Relaxed structures: RhPt8

In RhPt8, a fraction x of the Pt atoms was replaced by Pd. Every composition used one cell of 9 atoms with 8 of these sites, and the atoms and the lattice relaxed.

RhPt8 (I4/mmm), relaxed in HISS:
{"group": "I4/mmm", "cell": {"a": 8.262, "c": 3.908}, "sites": [["Pt", "8h", 0.1651, 0.1651, 0.5], ["Pt", "8i", 0, 0.3302, 0], ["Rh", "2a", 0, 0, 0]]}

RhPd2Pt6 (Immm), relaxed in PBEsol:
{"group": "Immm", "cell": {"a": 3.898, "b": 8.241, "c": 8.257}, "sites": [["Pd", "4g", 0, 0.3327, 0], ["Pt", "4i", 0, 0, 0.3318], ["Pt", "8l", 0, 0.3345, 0.3346], ["Rh", "2a", 0, 0, 0]]}

RhPd2Pt6 (Immm), relaxed in r2SCAN+SOC:
{"group": "Immm", "cell": {"a": 3.924, "b": 8.294, "c": 8.307}, "sites": [["Pd", "4g", 0, 0.3328, 0], ["Pt", "4i", 0, 0, 0.3314], ["Pt", "8l", 0, 0.3346, 0.3346], ["Rh", "2a", 0, 0, 0]]}

RhPd2Pt6 (Immm), relaxed in HSE06:
{"group": "Immm", "cell": {"a": 3.928, "b": 8.235, "c": 8.278}, "sites": [["Pd", "4g", 0, 0.3332, 0], ["Pt", "4i", 0, 0, 0.3317], ["Pt", "8l", 0, 0.335, 0.3348], ["Rh", "2a", 0, 0, 0]]}

RhPd4Pt4 (Cm), relaxed in PBEsol:
{"group": "Cm", "cell": {"a": 11.639, "b": 3.885, "c": 8.225, "beta": 134.96}, "sites": [["Pd", "2a", 0.0002, 0, 0.3323], ["Pd", "2a", 0.1655, 0.5, 0.3312], ["Pd", "2a", 0.167, 0.5, 0.0012], ["Pd", "2a", 0.1672, 0.5, 0.6673], ["Pt", "2a", 0.331, 0, 0.331], ["Pt", "2a", 0.3353, 0, 0.0006], ["Pt", "2a", 0.3353, 0, 0.6702], ["Pt", "2a", 0.4997, 0.5, 0.6678], ["Rh", "2a", 0.4989, 0.5, 0.9986]]}

RhPd4Pt4 (Cm), relaxed in r2SCAN+SOC:
{"group": "Cm", "cell": {"a": 11.717, "b": 3.913, "c": 8.281, "beta": 134.96}, "sites": [["Pd", "2a", 0.0001, 0, 0.6677], ["Pd", "2a", 0.1658, 0.5, 0.0001], ["Pd", "2a", 0.167, 0.5, 0.6667], ["Pd", "2a", 0.1672, 0.5, 0.3333], ["Pt", "2a", 0.3306, 0, 0.3306], ["Pt", "2a", 0.3356, 0, 0.6705], ["Pt", "2a", 0.3358, 0, 0.0008], ["Pt", "2a", 0.4996, 0.5, 0.3312], ["Rh", "2a", 0.4984, 0.5, 0.9991]]}

RhPd4Pt4 (Cm), relaxed in HSE06:
{"group": "Cm", "cell": {"a": 11.669, "b": 3.905, "c": 8.226, "beta": 134.7}, "sites": [["Pd", "2a", 0.0002, 0, 0.6688], ["Pd", "2a", 0.1651, 0.5, 0.9997], ["Pd", "2a", 0.1672, 0.5, 0.6673], ["Pd", "2a", 0.1675, 0.5, 0.3333], ["Pt", "2a", 0.3306, 0, 0.3308], ["Pt", "2a", 0.3356, 0, 0.6703], ["Pt", "2a", 0.3357, 0, 0.0006], ["Pt", "2a", 0.4993, 0.5, 0.3303], ["Rh", "2a", 0.4988, 0.5, 0.9989]]}

RhPd4Pt4 (Cm), relaxed in HISS:
{"group": "Cm", "cell": {"a": 11.475, "b": 3.895, "c": 8.17, "beta": 133.39}, "sites": [["Pd", "2a", 0.0008, 0, 0.6715], ["Pd", "2a", 0.163, 0.5, 0.9989], ["Pd", "2a", 0.167, 0.5, 0.6677], ["Pd", "2a", 0.1696, 0.5, 0.3362], ["Pt", "2a", 0.3306, 0, 0.3306], ["Pt", "2a", 0.3342, 0, 0.6663], ["Pt", "2a", 0.3361, 0, 0.0011], ["Pt", "2a", 0.4979, 0.5, 0.3254], ["Rh", "2a", 0.0008, 0, 0.0022]]}

RhPd6Pt2 (Immm), relaxed in PBEsol:
{"group": "Immm", "cell": {"a": 3.862, "b": 8.223, "c": 8.231}, "sites": [["Pd", "4i", 0, 0, 0.3325], ["Pd", "8l", 0, 0.3345, 0.3349], ["Pt", "4g", 0, 0.3314, 0], ["Rh", "2a", 0, 0, 0]]}

RhPd6Pt2 (Immm), relaxed in r2SCAN+SOC:
{"group": "Immm", "cell": {"a": 3.895, "b": 8.278, "c": 8.288}, "sites": [["Pd", "4i", 0, 0, 0.333], ["Pd", "8l", 0, 0.3345, 0.3348], ["Pt", "4g", 0, 0.331, 0], ["Rh", "2a", 0, 0, 0]]}

RhPd6Pt2 (Immm), relaxed in HSE06:
{"group": "Immm", "cell": {"a": 3.831, "b": 8.266, "c": 8.391}, "sites": [["Pd", "4i", 0, 0, 0.3335], ["Pd", "8l", 0, 0.3349, 0.3347], ["Pt", "4g", 0, 0.3284, 0], ["Rh", "2a", 0, 0, 0]]}

RhPd8 (I4/mmm), relaxed in PBEsol:
{"group": "I4/mmm", "cell": {"a": 8.203, "c": 3.861}, "sites": [["Pd", "8h", 0.1655, 0.1655, 0.5], ["Pd", "8i", 0, 0.3319, 0], ["Rh", "2a", 0, 0, 0]]}

RhPd8 (I4/mmm), relaxed in r2SCAN+SOC:
{"group": "I4/mmm", "cell": {"a": 8.267, "c": 3.894}, "sites": [["Pd", "8h", 0.1654, 0.1654, 0.5], ["Pd", "8i", 0, 0.3318, 0], ["Rh", "2a", 0, 0, 0]]}

RhPd8 (I4/mmm), relaxed in HSE06:
{"group": "I4/mmm", "cell": {"a": 8.262, "c": 3.889}, "sites": [["Pd", "8h", 0.1654, 0.1654, 0.5], ["Pd", "8i", 0, 0.3305, 0], ["Rh", "2a", 0, 0, 0]]}
